Relaxed structures: In4N2PAs

In In4N2PAs, every In atom was replaced by Al or Ga. Each began in the structure of In4N2PAs, and the atoms and the lattice relaxed within its symmetry.

In4N2PAs (I-4), relaxed in r2SCAN:
{"group": "I-4", "cell": {"a": 5.529, "c": 10.757}, "sites": [["As", "2a", 0, 0, 0], ["In", "8g", 0.19, 0.7543, 0.6269], ["N", "2b", 0, 0, 0.5], ["N", "2d", 0, 0.5, 0.75], ["P", "2c", 0, 0.5, 0.25]]}

In4N2PAs (I-4), relaxed in PBEsol:
{"group": "I-4", "cell": {"a": 5.516, "c": 10.687}, "sites": [["As", "2a", 0, 0, 0], ["In", "8g", 0.1896, 0.7546, 0.627], ["N", "2b", 0, 0, 0.5], ["N", "2d", 0, 0.5, 0.75], ["P", "2c", 0, 0.5, 0.25]]}

Al4N2PAs (I-4), relaxed in r2SCAN:
{"group": "I-4", "cell": {"a": 4.993, "c": 9.652}, "sites": [["Al", "8g", 0.175, 0.7543, 0.6269], ["As", "2a", 0, 0, 0], ["N", "2b", 0, 0, 0.5], ["N", "2d", 0, 0.5, 0.75], ["P", "2c", 0, 0.5, 0.25]]}

Al4N2PAs (I-4), relaxed in PBEsol:
{"group": "I-4", "cell": {"a": 5.0, "c": 9.602}, "sites": [["Al", "8g", 0.1732, 0.7546, 0.6271], ["As", "2a", 0, 0, 0], ["N", "2b", 0, 0, 0.5], ["N", "2d", 0, 0.5, 0.75], ["P", "2c", 0, 0.5, 0.25]]}

Ga4N2PAs (I-4), relaxed in r2SCAN:
{"group": "I-4", "cell": {"a": 5.044, "c": 9.884}, "sites": [["As", "2a", 0, 0, 0], ["Ga", "8g", 0.1859, 0.7548, 0.6269], ["N", "2b", 0, 0, 0.5], ["N", "2d", 0, 0.5, 0.75], ["P", "2c", 0, 0.5, 0.25]]}

Ga4N2PAs (I-4), relaxed in PBEsol:
{"group": "I-4", "cell": {"a": 5.044, "c": 9.839}, "sites": [["As", "2a", 0, 0, 0], ["Ga", "8g", 0.1847, 0.755, 0.627], ["N", "2b", 0, 0, 0.5], ["N", "2d", 0, 0.5, 0.75], ["P", "2c", 0, 0.5, 0.25]]}
